Relaxed structures: LiPd7

In LiPd7, one Li atom in 4 was replaced by Mg, Cu or Ga. All runs used one cell of 32 atoms, in which the atoms and the lattice relaxed.

LiPd7 (Fm-3m), relaxed in r2SCAN (VASP):
{"group": "Fm-3m", "cell": {"a": 7.764}, "sites": [["Li", "4a", 0, 0, 0], ["Pd", "4b", 0, 0, 0.5], ["Pd", "24d", 0, 0.25, 0.25]]}

Mg substituting for Li in LiPd7 (Fm-3m), 1 in 4, relaxed in r2SCAN (VASP):
{"group": "Pm-3m", "cell": {"a": 7.782}, "sites": [["Li", "3c", 0, 0.5, 0.5], ["Mg", "1a", 0, 0, 0], ["Pd", "1b", 0.5, 0.5, 0.5], ["Pd", "3d", 0, 0, 0.5], ["Pd", "12i", 0, 0.2514, 0.2514], ["Pd", "12j", 0.2504, 0.2504, 0.5]]}

Mg substituting for Li in LiPd7 (Fm-3m), 1 in 4, relaxed in PBEsol (Quantum ESPRESSO):
{"group": "Pm-3m", "cell": {"a": 7.721}, "sites": [["Li", "3c", 0, 0.5, 0.5], ["Mg", "1a", 0, 0, 0], ["Pd", "1b", 0.5, 0.5, 0.5], ["Pd", "3d", 0, 0, 0.5], ["Pd", "12i", 0, 0.2518, 0.2518], ["Pd", "12j", 0.2505, 0.2505, 0.5]]}

Cu substituting for Li in LiPd7 (Fm-3m), 1 in 4, relaxed in r2SCAN (VASP):
{"group": "Pm-3m", "cell": {"a": 7.764}, "sites": [["Cu", "1a", 0, 0, 0], ["Li", "3c", 0, 0.5, 0.5], ["Pd", "1b", 0.5, 0.5, 0.5], ["Pd", "3d", 0, 0, 0.5], ["Pd", "12i", 0, 0.2492, 0.2492], ["Pd", "12j", 0.2499, 0.2499, 0.5]]}

Cu substituting for Li in LiPd7 (Fm-3m), 1 in 4, relaxed in PBEsol (Quantum ESPRESSO):
{"group": "Pm-3m", "cell": {"a": 7.703}, "sites": [["Cu", "1a", 0, 0, 0], ["Li", "3c", 0, 0.5, 0.5], ["Pd", "1b", 0.5, 0.5, 0.5], ["Pd", "3d", 0, 0, 0.5], ["Pd", "12i", 0, 0.2492, 0.2492], ["Pd", "12j", 0.2499, 0.2499, 0.5]]}

Ga substituting for Li in LiPd7 (Fm-3m), 1 in 4, relaxed in r2SCAN (VASP):
{"group": "Pm-3m", "cell": {"a": 7.776}, "sites": [["Ga", "1a", 0, 0, 0], ["Li", "3c", 0, 0.5, 0.5], ["Pd", "1b", 0.5, 0.5, 0.5], ["Pd", "3d", 0, 0, 0.5], ["Pd", "12i", 0, 0.2489, 0.2489], ["Pd", "12j", 0.2502, 0.2502, 0.5]]}

Ga substituting for Li in LiPd7 (Fm-3m), 1 in 4, relaxed in PBEsol (Quantum ESPRESSO):
{"group": "Pm-3m", "cell": {"a": 7.714}, "sites": [["Ga", "1a", 0, 0, 0], ["Li", "3c", 0, 0.5, 0.5], ["Pd", "1b", 0.5, 0.5, 0.5], ["Pd", "3d", 0, 0, 0.5], ["Pd", "12i", 0, 0.2493, 0.2493], ["Pd", "12j", 0.2503, 0.2503, 0.5]]}
